Relaxed structures: Ge

The amount of Be in Ge was varied, by putting it in place of one Ge atom in cells of 36, 16 and 4 atoms. In each cell the atoms and the lattice relaxed.

Ge (P63/mmc), relaxed in rev-vdW-DF2 (VASP):
{"group": "P6_3/mmc", "cell": {"a": 4.031, "c": 6.652}, "sites": [["Ge", "4f", "1/3", "2/3", 0.063]]}

Be substituting for Ge in Ge (P63/mmc), 2.78% Be, relaxed in r2SCAN (VASP):
{"group": "R3m", "cell": {"a": 11.906, "c": 19.748}, "sites": [["Be", "3a", 0, 0, 0.9112], ["Ge", "3a", 0, 0, 0.0246], ["Ge", "3a", 0, 0, 0.2437], ["Ge", "3a", 0, 0, 0.3678], ["Ge", "3a", 0, 0, 0.5766], ["Ge", "3a", 0, 0, 0.7009], ["Ge", "9b", 0.2047, 0.1023, 0.8701], ["Ge", "9b", 0.2169, 0.1084, 0.0768], ["Ge", "9b", 0.2217, 0.4433, 0.0764], ["Ge", "9b", 0.2217, 0.4434, 0.8679], ["Ge", "9b", 0.2218, 0.4437, 0.2008], ["Ge", "9b", 0.2221, 0.4442, 0.4125], ["Ge", "18c", 0.0004, 0.3351, 0.3674], ["Ge", "18c", 0.0048, 0.3356, 0.5762]]}

Be substituting for Ge in Ge (P63/mmc), 2.78% Be, relaxed in PBEsol (GPAW):
{"group": "R3m", "cell": {"a": 11.927, "c": 19.759}, "sites": [["Be", "3a", 0, 0, 0.9109], ["Ge", "3a", 0, 0, 0.0238], ["Ge", "3a", 0, 0, 0.2438], ["Ge", "3a", 0, 0, 0.368], ["Ge", "3a", 0, 0, 0.5765], ["Ge", "3a", 0, 0, 0.701], ["Ge", "9b", 0.2032, 0.1016, 0.8704], ["Ge", "9b", 0.2163, 0.1082, 0.0769], ["Ge", "9b", 0.2215, 0.4431, 0.0763], ["Ge", "9b", 0.2216, 0.4432, 0.8681], ["Ge", "9b", 0.2217, 0.4434, 0.2008], ["Ge", "9b", 0.2221, 0.4442, 0.4127], ["Ge", "18c", 0.0006, 0.3354, 0.3674], ["Ge", "18c", 0.0053, 0.3357, 0.576]]}

Be substituting for Ge in Ge (P63/mmc), 6.25% Be, relaxed in r2SCAN (VASP):
16
Lattice="-3.9233 0.0024 -6.5869 3.9233 0.0024 -6.5869 3.9233 -6.839 0.0026" pbc="T T T"
Ge 3.923 -4.552 -10.473
Ge 1.973 -1.124 -10.308
Ge 2.004 -5.679 -9.421
Ge 0 -2.274 -9.432
Ge 1.825 -5.629 -6.981
Ge 6.021 -5.629 -6.981
Ge 0 -2.443 -6.984
Ge 3.923 -2.282 -6.986
Ge 3.923 -4.591 -6.181
Ge -1.923 -1.114 -6.183
Ge 1.923 -1.114 -6.183
Be 0 -4.546 -6.115
Ge 3.923 -4.564 -3.731
Ge 1.95 -1.126 -3.721
Ge 0 -2.327 -2.857
Ge 1.92 -5.681 -2.834

Be substituting for Ge in Ge (P63/mmc), 6.25% Be, relaxed in PBEsol (GPAW):
16
Lattice="-3.9258 0.0024 -6.5965 3.9258 0.0024 -6.5965 3.9258 -6.8386 0.0025" pbc="T T T"
Ge 3.926 -4.553 -10.502
Ge 1.978 -1.123 -10.328
Ge 2.009 -5.674 -9.428
Ge 0 -2.272 -9.446
Ge 1.809 -5.618 -6.983
Ge 6.043 -5.618 -6.983
Ge 0 -2.461 -6.992
Ge 3.926 -2.282 -6.986
Ge 3.926 -4.604 -6.196
Ge -1.913 -1.109 -6.198
Ge 1.913 -1.109 -6.198
Be 0 -4.546 -6.129
Ge 3.926 -4.569 -3.741
Ge 1.948 -1.125 -3.732
Ge 0 -2.332 -2.851
Ge 1.917 -5.677 -2.831

Be substituting for Ge in Ge (P63/mmc), 25% Be, relaxed in r2SCAN (VASP):
4
Lattice="3.7008 0 0 -1.8504 3.205 0 0 0 6.8043" pbc="T T T"
Be 0 2.137 0.561
Ge 0 2.137 2.775
Ge 1.85 1.068 3.93
Ge 1.85 1.068 6.342

Be substituting for Ge in Ge (P63/mmc), 25% Be, relaxed in PBEsol (GPAW):
4
Lattice="3.6701 0 0 -1.835 3.1784 0 0 0 6.8379" pbc="T T T"
Be 0 2.119 0.547
Ge 0 2.119 2.757
Ge 1.835 1.059 3.978
Ge 1.835 1.059 6.394

Be substituting for Ge in Ge (P63/mmc), 25% Be, relaxed in rev-vdW-DF2 (VASP):
4
Lattice="3.7068 0 0 -1.8534 3.2102 0 0 0 6.8319" pbc="T T T"
Be 0 2.14 0.54
Ge 0 2.14 2.755
Ge 1.853 1.07 3.969
Ge 1.853 1.07 6.4
